Crystal record: Ta6CN2 (P-31m)

The starting structure is that of Ta2N (P-31m), with 1/3 of the N replaced by C in one ordered arrangement.

Method
Structure relaxed by r2SCAN in the program VASP. Relaxed separately: PBE (VASP) and the machine-learned potential PET-OMat-S.

Computing times, on virtual CPUs of a shared server
Method | k-points | One run
r2SCAN (VASP) | 8×8×7 | not given
r2SCAN (GPAW) | 8×8×7 | 6.9 min on 8 CPUs
PBE (VASP) | 8×8×7 | not given
LAK (VASP) | 8×8×7 | not given
PET-OMat-S | n/a | under 1 s on 1 CPU
One run is the wall time to compute the 9-atom cell from scratch, at fixed geometry with those k-points, plus any analysis of its bands, orbitals and charges, which differs between methods.

The density of states is a broadened average over interpolated bands, and can be 20% or more from the value at the Fermi level itself. The formation energy's elemental references include diamond-cubic C.

Properties
Formation energy (eV/atom): r2SCAN gives −0.918, PBE gives −0.822, PET-OMat-S gives −0.825
Volume per atom (Å³): r2SCAN gives 13.49, PBE gives 13.64, PET-OMat-S gives 13.65
Bulk modulus (GPa): PET-OMat-S gives 276
Density of states within 0.4 eV of E_F (states/eV per atom): r2SCAN gives 0.30, PBE gives 0.33

It has no band gap in r2SCAN, and the states at the Fermi level are mainly Ta d.

Stability
At 0 K, PET-OMat-S finds no imaginary vibration in a supercell of 72 atoms.

Structure
Trigonal, P-31m (No. 162), with a = 5.331 Å, c = 4.933 Å
C 1a (0, 0, 0)
N 2d (1/3, 2/3, 1/2)
Ta 6k (0, 0.6658, 0.248)